Computed properties of CaPN (P21/m)

This crystal was built from CaAsN (P21/m) by replacing As by P.

We optimised the atoms and lattice with plane-wave PBEsol in Quantum ESPRESSO, keeping the symmetry. For comparison we relaxed it with the machine-learned potential PET-OMAD-S, r2SCAN (VASP) and SCAN+rVV10 (VASP).

Computing times, on virtual CPUs of a shared Intel Xeon server
Method | k-points | One run
PBEsol (Quantum ESPRESSO) | 7×9×7 | 2.7 min on 8 CPUs
r2SCAN (VASP) | 7×9×7 | not given
SCAN+rVV10 (VASP) | 7×9×7 | not given
PBE0 (VASP) | 4×5×4 | not given
HSE06 (VASP) | 4×5×4 | not given
PET-OMAD-S | n/a | under 1 s on 1 CPU
One run is the wall time to compute the 6-atom cell from scratch, at fixed geometry with those k-points, plus any analysis of its bands, orbitals and charges, which differs between methods.

The formation energy's elemental references include orthorhombic P. SCAN+rVV10 is the meta-GGA SCAN with nonlocal correlation for dispersion forces.

The crystal is monoclinic (P21/m). Its primitive cell in POSCAR format:
CaPN
1.0
5.0319 0 -0.1366
0 3.6497 0
-0.8897 0 5.3365
N Ca P
2 2 2
Direct
0.7303 0.75 0.3693
0.2697 0.25 0.6307
0.2161 0.75 0.357
0.7839 0.25 0.643
0.6492 0.75 0.0619
0.3508 0.25 0.9381

Ca has 4 N at 2.33 to 2.58 Å.

At 0 K, PBEsol finds no imaginary vibration at the zone centre.

Property | Method and value
Formation energy (eV/atom) | PBEsol gives −0.962, PET-OMAD-S gives −0.966, r2SCAN gives −1.030, SCAN+rVV10 gives −1.071
Volume per atom (Å³) | PBEsol gives 16.26, PET-OMAD-S gives 16.29, r2SCAN gives 16.66, SCAN+rVV10 gives 16.45
Bulk modulus (GPa) | PBEsol gives 77, PET-OMAD-S gives 73, r2SCAN gives 78
Shear modulus (GPa) | PBEsol gives 43, PET-OMAD-S gives 43, r2SCAN gives 45
Debye temperature from elasticity (K) | PBEsol gives 506, PET-OMAD-S gives 505, r2SCAN gives 519
Highest TO phonon at Γ (cm⁻¹) | PBEsol gives 949, PET-OMAD-S gives 960, r2SCAN gives 973

It has no band gap in PBEsol.